Computed properties of WCrOs (Imma)

This crystal was built from WCrFe (Imma) by replacing Fe by Os.

We optimised the atoms and lattice with plane-wave r2SCAN in VASP, keeping the symmetry. For comparison we relaxed it with PBEsol (GPAW), the machine-learned potential PET-OMat-S and MS-B86bl (VASP).

Computing times, on virtual CPUs of a shared AMD EPYC server
Method | k-points | One run
r2SCAN (VASP) | 11×11×11 | not given
r2SCAN (GPAW) | 11×11×11 | 5.3 min on 8 CPUs
PBEsol (GPAW) | 11×11×11 | 3.2 min on 8 CPUs
MS-B86bl (VASP) | 11×11×11 | not given
PET-OMat-S | n/a | under 1 s on 1 CPU
One run is the wall time to compute the 6-atom cell from scratch, at fixed geometry with those k-points, plus any analysis of its bands, orbitals and charges, which differs between methods.

The properties listed below are for a state with no moment on Cr. MS-B86bl is a meta-GGA “made simple”, meant for molecules on metals. The density of states is a broadened average over interpolated bands, and can be 20% or more from the value at the Fermi level itself.

The crystal is orthorhombic (Imma). Its primitive cell in fractional coordinates:
a, b, c = 4.899, 4.899, 4.899 Å; α, β, γ = 121.64°, 116.53°, 91.65°
Cr 0 0.5 0
Cr 0 0 0.5
Os 0.5 0 0.5
Os 0 0 0
W 0.3663 0.6163 0.75
W 0.6337 0.3837 0.25

At 0 K, PET-OMat-S finds no imaginary vibration in a supercell of 48 atoms. In r2SCAN it is unstable against its elements.

Method | Formation energy (eV/atom) | Volume per atom (Å³) | Bulk modulus (GPa) | Density of states at E_F (states/eV per atom)
r2SCAN | 0.191 | 14.01 | n/a | 0.83
PBEsol | n/a | 13.84 | n/a | 0.90
PET-OMat-S | 0.100 | 14.32 | 292 | n/a
MS-B86bl | 0.134 | 13.88 | n/a | 0.84

It has no band gap in r2SCAN, and the states at the Fermi level are mainly Cr d, W d and Os d.